Relaxed structures from a DFT study of interstitial Cl in MgF2 (P42/mnm)

They can include metastable forms and reference structures, such as a clean host or a free molecule. Learned potentials proposed many of the starting structures, and made any amorphous part.

A periodic cell (ClF52Mg26, charge +2, net moment 1 μB), relaxed in HSE06:
79
Lattice="9.2388 0 -3.0447 0 4.6194 -9.1341 4.6194 9.2388 0" pbc="T T T"
Mg 6.835 6.929 -10.683
F 10.173 8.489 -10.689
F 8.231 10.098 -10.687
Mg 11.445 11.432 -10.685
F 10.193 12.957 -10.715
F 8.062 5.324 -10.621
Mg 4.656 4.449 -9.199
F 7.903 7.743 -9.207
F 3.42 7.788 -9.166
Mg 4.594 9.415 -9.235
F 12.443 12.247 -9.162
F 7.883 12.358 -9.166
Mg 9.07 4.422 -9.119
Mg 9.162 9.285 -9.128
F 5.959 10.742 -9.146
F 10.531 10.656 -9.125
F 5.79 6.179 -8.991
F 10.465 6.123 -8.929
F 5.629 3.711 -7.64
F 0.899 3.795 -7.636
F 3.692 5.237 -7.641
F 8.235 5.403 -7.642
Cl 1.318 6.387 -7.637
Mg 4.266 6.995 -7.63
Mg 7.115 6.953 -7.637
F 5.567 8.412 -7.643
F 10.191 8.388 -7.645
F 3.645 10.067 -7.633
F 8.223 10.069 -7.606
F 12.889 10.096 -7.555
Mg 11.523 11.48 -7.587
Mg 6.932 11.567 -7.633
F 5.788 6.191 -6.296
F 10.594 6.063 -6.176
F 3.262 3.137 -6.105
F 7.886 3.147 -6.093
Mg 4.67 4.455 -6.081
Mg 9.255 4.587 -6.113
F 3.411 7.795 -6.103
F 7.878 7.79 -6.1
Mg 9.238 9.247 -6.093
F 5.954 10.748 -6.126
F 10.561 10.689 -6.072
Mg 4.607 9.404 -6.036
F 3.701 5.511 -4.665
F 8.207 5.488 -4.66
Mg 2.311 2.3 -4.587
Mg 6.933 2.29 -4.57
F 0.919 3.717 -4.611
F 5.637 3.781 -4.564
F 10.214 3.785 -4.578
Mg 11.455 6.895 -4.612
Mg 6.898 6.98 -4.588
F 5.574 8.431 -4.591
F 10.155 8.358 -4.586
F 8.264 10.099 -4.588
Mg 2.424 7.038 -4.527
F 12.864 10.07 -4.55
F 5.933 1.452 -3.058
F 3.299 3.226 -3.137
Mg 4.629 4.669 -3.103
Mg 9.126 4.654 -3.123
F 10.512 6.023 -3.095
F 5.956 6.107 -3.091
F 12.425 7.642 -3.058
F 7.848 7.817 -3.061
Mg 13.642 9.076 -3.075
Mg 9.208 9.242 -3.076
F 1.403 1.467 -3.027
F 7.898 3.121 -3.026
F 3.281 7.825 -2.998
Mg 4.66 9.266 -3.013
Mg 2.439 2.426 -1.611
F 3.617 5.496 -1.61
Mg 6.907 6.947 -1.56
F 3.695 0.879 -1.492
F 5.564 3.812 -1.543
F 5.544 8.379 -1.479
F 1.237 1.533 -0.244

A periodic cell (ClF52Mg26, charge +1), relaxed in HSE06:
79
Lattice="9.2388 0 -3.0447 0 4.6194 -9.1341 4.6194 9.2388 0" pbc="T T T"
F 8.361 10.003 -10.659
F 10.211 12.98 -10.683
F 10.258 8.405 -10.581
Mg 11.537 11.47 -10.617
F 8.26 5.624 -10.482
Mg 6.912 7.078 -10.543
F 7.943 12.378 -9.184
F 12.423 12.492 -9.156
Mg 4.668 4.625 -9.137
Mg 9.296 4.617 -9.099
F 5.998 6.086 -9.113
F 10.68 6.077 -9.101
F 3.255 7.843 -9.14
F 7.85 7.89 -9.062
Mg 9.282 9.236 -9.072
Mg 4.64 9.266 -9.122
F 6.059 10.623 -9.138
F 10.609 10.672 -9.107
F 1.257 6.344 -8.84
F 12.956 10.204 -7.674
F 5.545 3.776 -7.608
F 3.684 5.541 -7.649
F 8.351 5.55 -7.6
Mg 6.954 6.935 -7.567
Mg 11.547 6.95 -7.57
F 5.537 8.324 -7.615
F 10.181 8.358 -7.554
F 3.717 10.122 -7.598
F 8.333 10.144 -7.598
Mg 6.953 11.558 -7.599
Mg 11.542 11.6 -7.637
Mg 2.457 7.06 -7.471
F 0.935 3.589 -7.368
F 3.285 3.215 -6.084
F 7.82 3.284 -6.127
Mg 9.239 4.632 -6.091
Mg 4.599 4.662 -6.102
F 6.023 6.035 -6.072
F 10.633 6.01 -6.084
Mg 4.697 9.267 -6.093
Mg 9.237 9.275 -6.07
F 6.123 10.574 -6.064
F 10.564 10.741 -6.125
F 7.871 7.84 -6.042
F 3.305 7.885 -5.977
F 12.723 10.193 -4.82
Mg 6.852 2.464 -4.669
Mg 2.334 2.335 -4.6
F 10.175 3.685 -4.582
F 3.713 5.575 -4.571
Mg 6.953 6.914 -4.555
Mg 11.5 6.857 -4.578
F 5.563 8.335 -4.554
F 0.929 3.714 -4.521
F 5.5 3.77 -4.548
F 8.346 5.484 -4.533
F 10.198 8.36 -4.542
F 8.39 10.18 -4.509
Mg 4.577 9.283 -3.16
F 1.424 1.424 -3.079
F 7.885 3.11 -3.054
F 3.261 3.266 -3.098
Mg 4.601 4.697 -3.057
F 6.086 5.959 -3.054
Mg 8.005 0.324 -3.049
F 6.231 1.273 -3.027
Mg 9.295 4.547 -3.035
F 10.622 5.988 -3.033
F 12.401 7.741 -3.048
F 3.222 7.835 -3.006
F 7.879 7.788 -3.009
Mg 9.215 9.202 -3.037
F 5.521 8.041 -1.73
Mg 2.416 2.419 -1.604
F 5.51 3.744 -1.552
F 3.777 0.971 -1.538
F 3.698 5.521 -1.51
Mg 7.056 6.753 -1.525
Cl 1.161 0.196 -0.598

A periodic cell (ClF52Mg26, net moment 1 μB), relaxed in HSE06:
79
Lattice="9.2388 0 -3.0447 0 4.6194 -9.1341 4.6194 9.2388 0" pbc="T T T"
Mg 9.03 4.822 -11.987
F 8.379 10.065 -10.655
Mg 6.875 7.004 -10.606
F 10.233 8.452 -10.56
Mg 11.544 11.563 -10.628
F 10.185 12.996 -10.649
F 8.223 5.593 -10.473
Mg 4.686 4.613 -9.095
Mg 9.236 4.652 -9.052
F 6.003 6.075 -9.075
F 10.633 6.06 -9.115
F 3.231 7.872 -9.112
F 7.818 7.899 -9.108
Mg 4.6 9.281 -9.122
Mg 9.241 9.288 -9.071
F 6.036 10.661 -9.127
F 10.628 10.701 -9.088
F 12.455 12.491 -9.107
F 1.176 6.365 -8.976
F 8.136 12.245 -9.026
F 12.933 10.193 -7.655
F 3.654 5.518 -7.636
F 8.321 5.563 -7.559
Mg 2.33 7.013 -7.558
Mg 6.934 6.977 -7.585
Mg 11.508 6.953 -7.602
F 10.102 8.335 -7.601
F 5.529 8.375 -7.608
F 3.71 10.182 -7.601
Mg 6.942 11.592 -7.603
Mg 11.547 11.592 -7.584
F 0.869 3.782 -7.547
F 5.596 3.796 -7.542
F 8.291 10.124 -7.532
F 7.865 3.222 -6.055
F 3.208 3.263 -6.074
Mg 9.249 4.647 -6.065
Mg 4.6 4.665 -6.075
F 10.642 6.04 -6.073
F 5.996 6.065 -6.079
F 7.847 7.847 -6.057
F 12.246 7.996 -6.145
Mg 9.243 9.249 -6.052
Mg 4.641 9.275 -6.092
F 6.011 10.693 -6.092
F 10.643 10.655 -6.076
F 3.255 7.856 -6.048
Mg 2.306 2.34 -4.568
Mg 6.915 2.342 -4.554
F 5.478 3.681 -4.584
F 10.189 3.768 -4.574
F 8.379 5.537 -4.555
Mg 6.947 6.922 -4.567
Mg 11.555 6.975 -4.565
F 5.55 8.371 -4.578
F 0.927 3.763 -4.54
F 3.717 5.583 -4.537
F 10.141 8.359 -4.524
F 12.919 10.134 -4.55
F 8.315 10.16 -4.524
F 1.314 1.51 -3.091
Mg 4.608 4.618 -3.052
F 6.204 5.763 -3.147
Mg 4.527 9.275 -3.107
F 6.051 1.419 -3.022
F 3.217 3.234 -3.042
F 7.865 3.201 -3.019
Mg 9.303 4.594 -3.029
F 10.659 6.054 -3.032
F 7.893 7.769 -3.038
F 12.459 7.896 -3.012
Mg 9.246 9.26 -3.017
F 5.114 7.604 -2.09
Mg 6.988 6.701 -1.581
F 3.83 1.042 -1.486
Mg 2.303 2.378 -1.508
F 5.506 3.756 -1.5
F 3.678 5.528 -1.53
Cl 6.298 8.946 -1.094

A periodic cell (ClF52Mg26, charge -1), relaxed in HSE06:
79
Lattice="9.2388 0 -3.0447 0 4.6194 -9.1341 4.6194 9.2388 0" pbc="T T T"
F 8.28 10.159 -10.673
Mg 11.52 11.62 -10.67
F 10.137 13.027 -10.659
F 8.227 5.459 -10.588
Mg 6.856 6.904 -10.616
F 10.116 8.344 -10.647
Mg 4.562 4.644 -9.153
F 10.614 6.042 -9.167
F 3.176 7.849 -9.16
Mg 4.564 9.278 -9.198
Mg 9.193 9.255 -9.163
F 5.98 10.671 -9.162
F 10.578 10.679 -9.169
F 7.787 12.492 -9.158
Mg 9.22 4.628 -9.113
F 1.341 6.027 -9.142
F 5.949 6.043 -9.103
F 7.792 7.852 -9.123
F 12.429 12.458 -9.138
F 5.463 3.71 -7.65
F 5.473 8.374 -7.676
F 12.819 10.122 -7.673
F 3.702 10.248 -7.697
F 0.858 3.736 -7.634
F 8.318 5.542 -7.602
F 3.665 5.554 -7.632
Mg 2.245 6.945 -7.649
Mg 6.894 6.971 -7.605
F 10.142 8.385 -7.641
F 8.293 10.186 -7.632
Mg 11.472 11.549 -7.642
Mg 6.883 11.584 -7.644
F 7.944 3.082 -6.257
F 10.833 5.862 -6.321
F 6.098 5.915 -6.167
F 7.901 7.825 -6.169
F 3.141 7.913 -6.194
Mg 4.498 9.357 -6.218
F 3.154 3.254 -6.123
Mg 4.591 4.633 -6.122
Mg 9.239 4.635 -6.078
Mg 9.228 9.294 -6.102
F 5.94 10.715 -6.145
F 10.595 10.727 -6.078
F 12.307 7.907 -6.042
F 9.203 6.179 -4.685
Mg 2.248 2.318 -4.584
F 0.882 3.706 -4.603
F 5.333 3.65 -4.583
F 10.126 3.721 -4.558
F 3.767 5.622 -4.648
Mg 7.281 6.569 -4.581
Mg 11.297 6.843 -4.602
Mg 2.344 7.003 -4.625
Cl 5.605 8.218 -4.558
F 10.17 8.485 -4.573
F 8.249 10.165 -4.583
F 8.228 1.011 -4.488
Mg 6.97 2.563 -4.536
F 7.639 4.626 -4.493
F 3.149 3.237 -3.056
Mg 9.182 4.622 -3.07
Mg 4.542 4.662 -3.075
F 12.359 7.864 -3.098
Mg 9.215 9.294 -3.071
Mg 9.129 0.025 -3.023
F 1.281 1.477 -3.029
F 5.948 1.495 -3.046
F 6.04 5.942 -2.982
F 7.934 7.769 -2.999
F 10.714 5.92 -2.897
Mg 4.399 9.376 -2.948
F 7.966 3.039 -2.827
F 3.636 5.557 -1.553
Mg 6.859 6.982 -1.552
F 3.646 0.923 -1.543
Mg 2.254 2.322 -1.536
F 5.463 3.714 -1.543
F 5.445 8.395 -1.497

A periodic cell (ClF52Mg26, charge +2, net moment 1 μB), relaxed in DD-RSH-CAM:
79
Lattice="9.2388 0 -3.0447 0 4.6194 -9.1341 4.6194 9.2388 0" pbc="T T T"
Mg 6.837 6.945 -10.688
F 10.069 8.403 -10.69
F 8.264 10.124 -10.685
Mg 11.439 11.422 -10.684
F 10.154 12.926 -10.704
F 8.089 5.348 -10.623
Mg 4.645 4.441 -9.195
F 3.458 7.788 -9.169
F 7.86 7.766 -9.191
Mg 4.61 9.412 -9.236
F 5.988 10.72 -9.152
F 12.391 12.271 -9.158
F 7.842 12.385 -9.159
Mg 9.046 4.405 -9.125
Mg 9.156 9.28 -9.121
F 10.565 10.606 -9.137
F 5.804 6.176 -8.98
F 10.508 6.174 -8.964
F 8.271 5.419 -7.654
F 5.584 3.658 -7.638
F 0.84 3.751 -7.637
F 3.749 5.254 -7.643
Cl 1.343 6.386 -7.644
Mg 7.116 6.935 -7.635
Mg 4.288 7.002 -7.63
F 5.546 8.406 -7.641
F 10.167 8.381 -7.635
F 3.684 10.096 -7.632
F 8.26 10.097 -7.604
F 12.924 10.12 -7.563
Mg 11.516 11.466 -7.588
Mg 6.924 11.557 -7.631
F 5.8 6.186 -6.317
F 10.621 6.05 -6.173
F 3.224 3.162 -6.109
F 7.853 3.162 -6.098
Mg 4.658 4.449 -6.086
Mg 9.252 4.587 -6.121
F 3.451 7.793 -6.101
F 7.849 7.803 -6.106
Mg 9.239 9.244 -6.088
F 5.985 10.724 -6.117
F 10.599 10.655 -6.069
Mg 4.625 9.4 -6.031
F 3.725 5.52 -4.658
F 8.235 5.511 -4.663
Mg 2.315 2.304 -4.586
Mg 6.929 2.289 -4.573
F 0.886 3.702 -4.623
F 5.592 3.75 -4.575
F 10.191 3.785 -4.594
Mg 11.45 6.886 -4.612
Mg 6.908 6.997 -4.578
F 10.121 8.332 -4.582
F 5.564 8.427 -4.573
F 8.296 10.119 -4.585
Mg 2.424 7.037 -4.527
F 12.895 10.088 -4.536
F 5.965 1.43 -3.052
F 3.274 3.246 -3.132
Mg 4.633 4.673 -3.105
Mg 9.119 4.657 -3.131
F 10.541 5.985 -3.088
F 5.989 6.092 -3.095
F 12.369 7.663 -3.059
F 7.826 7.836 -3.053
Mg 13.614 9.053 -3.073
Mg 9.213 9.241 -3.072
F 1.428 1.464 -3.028
F 7.851 3.155 -3.044
F 3.252 7.843 -3.003
Mg 4.657 9.274 -3.01
Mg 2.444 2.432 -1.613
F 5.548 3.806 -1.556
F 3.655 5.521 -1.602
Mg 6.908 6.95 -1.557
F 3.719 0.887 -1.497
F 5.508 8.365 -1.473
F 1.284 1.599 -0.212

A periodic cell (ClF52Mg26, charge +1), relaxed in DD-RSH-CAM:
79
Lattice="9.2388 0 -3.0447 0 4.6194 -9.1341 4.6194 9.2388 0" pbc="T T T"
F 8.367 10.017 -10.659
F 10.185 12.977 -10.679
F 10.236 8.396 -10.586
Mg 11.528 11.465 -10.618
F 8.25 5.603 -10.501
Mg 6.915 7.073 -10.541
F 7.93 12.378 -9.178
F 12.414 12.476 -9.158
Mg 4.665 4.632 -9.134
Mg 9.295 4.617 -9.096
F 6.008 6.09 -9.114
F 10.691 6.088 -9.093
F 3.253 7.85 -9.143
F 7.845 7.88 -9.068
Mg 9.279 9.232 -9.077
Mg 4.645 9.27 -9.122
F 6.067 10.63 -9.138
F 10.619 10.664 -9.11
F 1.312 6.313 -8.834
F 12.958 10.196 -7.672
F 5.535 3.777 -7.612
F 8.354 5.542 -7.599
F 3.707 5.552 -7.636
Mg 6.952 6.936 -7.569
Mg 11.552 6.95 -7.569
F 5.533 8.337 -7.614
F 10.172 8.358 -7.558
F 3.725 10.126 -7.605
F 8.345 10.134 -7.599
Mg 6.962 11.55 -7.587
Mg 11.536 11.599 -7.642
Mg 2.452 7.063 -7.47
F 0.97 3.591 -7.32
F 3.293 3.205 -6.073
F 7.817 3.275 -6.133
Mg 9.24 4.631 -6.093
Mg 4.605 4.66 -6.1
F 6.033 6.04 -6.073
F 10.64 6.013 -6.084
Mg 4.693 9.271 -6.095
Mg 9.238 9.27 -6.073
F 6.122 10.579 -6.057
F 10.573 10.741 -6.128
F 7.859 7.834 -6.044
F 3.293 7.887 -5.986
F 12.715 10.186 -4.815
Mg 6.854 2.464 -4.681
Mg 2.335 2.336 -4.599
F 10.175 3.688 -4.575
F 5.508 3.776 -4.551
F 3.727 5.572 -4.568
Mg 11.496 6.85 -4.58
Mg 6.948 6.914 -4.557
F 5.548 8.344 -4.556
F 0.926 3.724 -4.517
F 8.353 5.478 -4.538
F 10.18 8.353 -4.543
F 8.392 10.163 -4.512
Mg 4.569 9.285 -3.168
Mg 7.967 0.322 -3.059
F 1.431 1.44 -3.083
F 7.869 3.113 -3.056
F 3.267 3.266 -3.101
Mg 4.613 4.697 -3.059
F 6.087 5.972 -3.051
F 6.243 1.268 -3.032
Mg 9.29 4.553 -3.034
F 10.629 5.979 -3.035
F 3.212 7.832 -3.007
F 7.87 7.779 -3.013
F 12.342 7.757 -3.05
Mg 9.204 9.188 -3.039
F 5.538 8.088 -1.72
Mg 2.431 2.438 -1.612
F 3.78 0.967 -1.544
F 5.517 3.749 -1.547
F 3.709 5.521 -1.514
Mg 7.051 6.76 -1.523
Cl 1.169 0.209 -0.584

A periodic cell (ClF52Mg26, net moment 1 μB), relaxed in DD-RSH-CAM:
79
Lattice="9.2388 0 -3.0447 0 4.6194 -9.1341 4.6194 9.2388 0" pbc="T T T"
Mg 9.029 4.828 -11.979
F 8.385 10.059 -10.653
Mg 6.877 7.004 -10.602
F 10.219 8.446 -10.565
Mg 11.546 11.568 -10.628
F 10.174 12.998 -10.644
F 8.233 5.596 -10.477
Mg 4.686 4.62 -9.091
F 6.014 6.08 -9.077
F 10.637 6.069 -9.105
F 3.225 7.875 -9.112
F 7.811 7.892 -9.104
Mg 4.604 9.281 -9.124
Mg 9.249 9.28 -9.074
F 6.056 10.658 -9.138
F 10.637 10.703 -9.094
F 12.444 12.49 -9.105
Mg 9.233 4.656 -9.047
F 1.204 6.365 -8.968
F 8.126 12.26 -9.002
F 12.933 10.188 -7.659
F 3.677 5.526 -7.624
F 8.328 5.557 -7.555
Mg 2.325 7.014 -7.557
Mg 6.932 6.975 -7.584
Mg 11.509 6.954 -7.601
F 10.104 8.345 -7.598
F 5.523 8.382 -7.609
F 3.718 10.182 -7.609
Mg 6.948 11.586 -7.599
Mg 11.543 11.593 -7.587
F 0.854 3.792 -7.531
F 5.586 3.795 -7.545
F 8.312 10.121 -7.538
F 7.853 3.216 -6.055
F 3.205 3.253 -6.068
Mg 9.249 4.645 -6.061
Mg 4.604 4.659 -6.073
F 10.646 6.045 -6.072
F 6.007 6.064 -6.079
F 7.839 7.84 -6.059
F 3.239 7.858 -6.054
F 12.252 7.972 -6.146
Mg 9.241 9.249 -6.053
Mg 4.636 9.278 -6.1
F 6.021 10.694 -6.091
F 10.651 10.661 -6.075
Mg 2.303 2.341 -4.564
Mg 6.912 2.342 -4.553
F 5.482 3.693 -4.579
F 10.181 3.769 -4.569
F 8.379 5.524 -4.555
Mg 6.947 6.92 -4.572
Mg 11.549 6.976 -4.563
F 5.53 8.377 -4.591
F 0.912 3.766 -4.537
F 3.719 5.567 -4.54
F 10.136 8.368 -4.527
F 12.924 10.128 -4.546
F 8.326 10.157 -4.524
F 1.328 1.513 -3.092
Mg 4.609 4.617 -3.054
F 6.192 5.788 -3.142
Mg 4.512 9.278 -3.122
F 6.057 1.427 -3.019
F 3.21 3.234 -3.038
F 7.855 3.198 -3.018
Mg 9.302 4.595 -3.028
F 10.669 6.058 -3.029
F 7.888 7.754 -3.048
F 12.443 7.907 -3.01
Mg 9.249 9.259 -3.016
F 5.116 7.619 -2.135
Mg 7.004 6.689 -1.589
F 3.828 1.023 -1.49
Mg 2.305 2.386 -1.505
F 5.506 3.761 -1.503
F 3.693 5.532 -1.529
Cl 6.271 8.911 -1.084

A periodic cell (ClF52Mg26, charge -1), relaxed in DD-RSH-CAM:
79
Lattice="9.2388 0 -3.0447 0 4.6194 -9.1341 4.6194 9.2388 0" pbc="T T T"
F 10.109 8.347 -10.653
F 8.297 10.143 -10.672
Mg 11.509 11.615 -10.672
F 10.125 13.028 -10.655
F 8.252 5.467 -10.592
Mg 6.859 6.904 -10.616
Mg 4.564 4.644 -9.151
F 10.623 6.045 -9.171
F 3.163 7.85 -9.158
Mg 4.564 9.278 -9.2
Mg 9.195 9.251 -9.163
F 5.982 10.682 -9.16
F 10.589 10.68 -9.165
F 7.782 12.486 -9.158
Mg 9.22 4.627 -9.116
F 1.347 6.044 -9.141
F 5.962 6.044 -9.109
F 7.786 7.842 -9.12
F 12.42 12.452 -9.148
F 5.46 8.383 -7.68
F 12.831 10.144 -7.671
F 3.691 10.229 -7.697
F 0.856 3.742 -7.631
F 5.457 3.718 -7.65
F 3.674 5.548 -7.633
F 8.33 5.526 -7.606
Mg 2.246 6.947 -7.647
Mg 6.897 6.965 -7.605
F 10.137 8.392 -7.647
F 8.295 10.178 -7.636
Mg 6.886 11.586 -7.644
Mg 11.473 11.556 -7.643
F 7.914 3.098 -6.254
F 10.821 5.898 -6.316
F 6.11 5.913 -6.171
F 7.905 7.807 -6.181
F 3.13 7.907 -6.192
Mg 4.491 9.362 -6.22
F 5.941 10.727 -6.154
F 3.156 3.242 -6.123
Mg 4.593 4.634 -6.12
Mg 9.244 4.639 -6.075
Mg 9.223 9.29 -6.108
F 10.599 10.724 -6.091
F 12.297 7.911 -6.046
F 9.198 6.163 -4.694
Mg 2.245 2.319 -4.586
F 0.879 3.714 -4.602
F 5.356 3.68 -4.582
F 10.123 3.724 -4.562
F 3.754 5.597 -4.643
Mg 7.301 6.545 -4.582
Mg 11.293 6.853 -4.604
Mg 2.34 6.998 -4.624
Cl 5.619 8.207 -4.557
F 10.135 8.472 -4.575
F 8.26 10.17 -4.584
F 8.247 1.01 -4.494
Mg 6.971 2.567 -4.536
F 7.654 4.623 -4.483
F 3.146 3.232 -3.06
Mg 9.183 4.613 -3.074
Mg 4.552 4.658 -3.071
F 12.351 7.867 -3.082
Mg 9.211 9.289 -3.067
Mg 9.134 0.025 -3.018
F 1.29 1.493 -3.02
F 5.957 1.489 -3.037
F 6.051 5.939 -2.971
F 7.931 7.755 -2.99
F 10.701 5.95 -2.907
Mg 4.403 9.376 -2.947
F 7.932 3.047 -2.829
F 3.636 5.54 -1.555
Mg 6.866 6.973 -1.55
F 3.654 0.922 -1.539
Mg 2.259 2.327 -1.535
F 5.453 3.717 -1.535
F 5.434 8.401 -1.487

A periodic cell (ClF52Mg26, charge +3), relaxed in HSE06:
79
Lattice="9.2388 0 -3.0447 0 4.6194 -9.1341 4.6194 9.2388 0" pbc="T T T"
F 10.015 8.339 -10.665
F 8.29 10.2 -10.713
Mg 11.37 11.447 -10.693
F 8.326 5.564 -10.605
Mg 6.853 6.927 -10.648
F 10.054 12.915 -10.613
Mg 4.428 4.779 -9.271
Mg 9.023 9.259 -9.203
F 7.715 12.576 -9.155
Mg 0.011 4.607 -9.082
Mg 9.359 4.812 -9.128
F 6.007 5.947 -9.112
F 1.409 6.038 -9.14
F 7.734 7.849 -9.141
F 3.156 7.981 -9.142
Mg 4.591 9.328 -9.076
F 10.642 10.483 -9.114
F 6.056 10.628 -9.1
F 7.617 3.365 -8.619
F 5.216 3.648 -7.825
F 3.68 5.71 -7.669
Mg 2.25 7.085 -7.671
F 8.426 5.632 -7.58
Mg 6.872 6.944 -7.632
F 5.453 8.313 -7.619
F 10.062 8.292 -7.636
Mg 11.493 9.578 -7.643
F 8.355 10.205 -7.609
Mg 6.922 11.61 -7.62
F 0.818 3.695 -7.52
F 3.722 10.268 -7.507
Cl 6.825 3.409 -7.134
F 12.345 8.113 -6.262
F 5.954 6.001 -6.151
F 8.229 3.117 -6.141
F 3.202 3.333 -6.104
Mg 4.412 4.812 -6.142
Mg 9.442 4.785 -6.067
F 1.549 6.082 -6.12
F 7.725 7.845 -6.104
Mg 4.801 9.291 -6.098
F 6.142 10.662 -6.085
F 10.793 6.1 -6.04
Mg 9.041 9.226 -6.032
F 10.727 10.309 -6.04
F 3.083 8.124 -5.928
F 5.87 3.533 -5.372
F 8.299 5.51 -4.657
Mg 2.335 2.392 -4.565
F 10.141 3.751 -4.573
F 0.985 3.855 -4.594
Mg 2.357 6.838 -4.554
Mg 6.903 6.881 -4.579
F 5.522 8.268 -4.57
F 10.025 8.289 -4.562
F 13.034 10.109 -4.568
F 3.971 10.251 -4.568
Mg 6.932 2.042 -4.499
F 3.803 5.554 -4.498
Mg 11.537 7.073 -4.5
F 8.344 10.237 -4.547
F 7.706 3.207 -3.116
F 3.245 3.338 -3.07
Mg 9.141 4.609 -3.09
F 6.035 5.933 -3.074
F 10.577 6.001 -3.097
F 7.741 7.861 -3.059
F 5.968 1.352 -3.011
F 1.461 1.476 -3.048
Mg 9.165 9.209 -3.048
Mg 4.825 9.255 -3.019
Mg 4.54 4.744 -2.86
F 12.353 7.915 -2.93
F 3.67 1.021 -1.627
Mg 2.299 2.4 -1.528
F 5.454 3.727 -1.481
Mg 6.887 6.93 -1.527
F 5.449 8.246 -1.494
F 3.731 5.728 -1.435

A periodic cell (ClF52Mg26, charge -1), relaxed in HSE06:
79
Lattice="9.2388 0 -3.0447 0 4.6194 -9.1341 4.6194 9.2388 0" pbc="T T T"
Mg 9.036 4.773 -12.08
F 7.683 9.282 -10.72
Mg 11.316 11.481 -10.673
F 10.203 13.141 -10.662
F 8.248 5.639 -10.568
Mg 6.978 7.177 -10.645
F 10.151 8.356 -10.65
F 9.245 10.847 -10.629
Mg 4.617 4.701 -9.159
Mg 4.579 9.296 -9.162
Mg 9.224 9.288 -9.17
F 12.38 12.507 -9.18
Mg 9.157 4.659 -9.111
F 10.605 6.042 -9.147
F 1.307 6.11 -9.118
F 5.973 6.138 -9.144
F 3.182 7.873 -9.149
F 6.104 10.556 -9.087
F 7.932 12.451 -9.073
F 7.942 7.745 -8.953
F 10.816 10.507 -8.961
F 3.669 10.204 -7.657
F 12.994 10.283 -7.681
F 0.841 3.785 -7.585
F 5.539 3.798 -7.62
F 8.267 5.505 -7.552
F 3.681 5.572 -7.627
Mg 6.884 6.939 -7.584
Mg 2.285 6.963 -7.626
Mg 11.502 6.96 -7.648
F 10.114 8.339 -7.608
F 5.477 8.351 -7.624
F 8.323 10.195 -7.635
Mg 6.885 11.621 -7.643
Mg 11.554 11.639 -7.616
F 12.397 7.924 -6.192
Mg 4.579 9.306 -6.151
F 7.829 3.249 -6.088
F 3.19 3.273 -6.109
Mg 4.591 4.66 -6.106
Mg 9.241 4.652 -6.065
F 5.981 6.058 -6.072
F 10.632 6.058 -6.118
F 3.194 7.877 -6.109
F 7.813 7.872 -6.078
Mg 9.216 9.272 -6.125
F 6.009 10.688 -6.123
F 10.602 10.693 -6.128
Mg 6.869 2.315 -4.604
Mg 2.285 2.359 -4.596
F 5.49 3.727 -4.601
F 10.142 3.727 -4.596
F 0.876 3.75 -4.582
F 8.319 5.544 -4.553
F 3.683 5.569 -4.593
Mg 6.908 6.986 -4.564
Mg 11.589 7.013 -4.616
F 5.497 8.395 -4.634
F 10.163 8.406 -4.6
F 12.835 10.122 -4.635
F 8.309 10.195 -4.587
F 10.784 5.914 -3.256
F 7.991 3.031 -3.224
Mg 4.525 9.363 -3.168
F 1.351 1.485 -3.092
F 3.181 3.268 -3.077
Mg 4.605 4.658 -3.076
F 6.082 5.959 -3.133
F 7.938 7.813 -3.115
Mg 9.248 9.305 -3.059
F 5.987 1.502 -3.039
Mg 9.231 4.633 -3.025
F 12.326 7.916 -2.997
F 3.766 5.628 -1.585
F 3.648 0.944 -1.544
Mg 2.271 2.338 -1.538
F 5.369 3.684 -1.54
Mg 7.318 6.596 -1.535
Cl 5.622 8.222 -1.502

A periodic cell (ClF52Mg26, charge +3), relaxed in DD-RSH-CAM:
79
Lattice="9.2388 0 -3.0447 0 4.6194 -9.1341 4.6194 9.2388 0" pbc="T T T"
Mg 9.227 4.618 -12.14
F 10.037 8.354 -10.684
F 8.264 10.151 -10.716
Mg 11.328 11.393 -10.743
F 8.331 5.539 -10.584
Mg 6.851 6.916 -10.626
F 10.055 12.893 -10.61
Mg 4.434 4.75 -9.248
F 1.384 6.069 -9.154
F 3.172 7.946 -9.156
Mg 9.027 9.239 -9.209
F 7.746 12.525 -9.158
Mg 9.444 4.877 -9.145
F 5.983 5.982 -9.108
F 7.747 7.821 -9.136
Mg 4.592 9.325 -9.092
F 10.65 10.467 -9.123
F 6.02 10.666 -9.107
F 7.537 3.392 -8.473
F 5.287 3.746 -7.795
Mg 2.257 7.066 -7.703
F 8.435 5.609 -7.603
F 3.661 5.667 -7.638
Mg 6.861 6.955 -7.625
F 10.074 8.328 -7.635
F 5.472 8.356 -7.615
Mg 11.485 9.575 -7.642
F 8.32 10.156 -7.616
F 13.187 10.238 -7.614
Mg 6.924 11.606 -7.627
F 0.863 3.761 -7.539
F 3.692 10.243 -7.534
Cl 6.876 3.449 -7.074
F 8.263 3.161 -6.295
F 12.359 8.133 -6.289
F 3.216 3.298 -6.115
Mg 4.467 4.746 -6.126
Mg 9.484 4.838 -6.08
F 5.953 6.016 -6.149
F 1.566 6.165 -6.115
F 10.806 6.153 -6.073
F 7.746 7.812 -6.1
Mg 4.795 9.314 -6.101
F 10.71 10.309 -6.051
F 6.107 10.708 -6.089
Mg 9.042 9.209 -6.034
F 3.1 8.165 -5.884
F 5.817 3.541 -5.148
F 8.295 5.481 -4.675
Mg 2.352 2.394 -4.575
F 10.14 3.766 -4.608
F 1.031 3.912 -4.61
Mg 2.427 6.856 -4.565
Mg 6.894 6.879 -4.58
F 5.55 8.318 -4.573
F 10.046 8.31 -4.551
F 12.978 10.118 -4.572
F 3.803 5.524 -4.514
Mg 11.531 7.055 -4.508
F 8.326 10.195 -4.548
Mg 6.824 2.008 -4.447
F 1.449 1.503 -3.064
F 7.713 3.141 -3.093
F 3.255 3.313 -3.066
Mg 9.117 4.57 -3.105
F 6.006 5.977 -3.067
F 10.547 5.992 -3.138
F 7.756 7.817 -3.059
Mg 9.143 9.183 -3.035
Mg 4.814 9.283 -3.022
F 5.938 1.32 -2.946
Mg 4.564 4.719 -2.888
F 12.352 7.868 -2.948
F 3.638 0.962 -1.601
Mg 2.3 2.392 -1.544
F 5.471 3.747 -1.485
F 3.712 5.686 -1.467
Mg 6.88 6.93 -1.526
F 5.47 8.304 -1.501
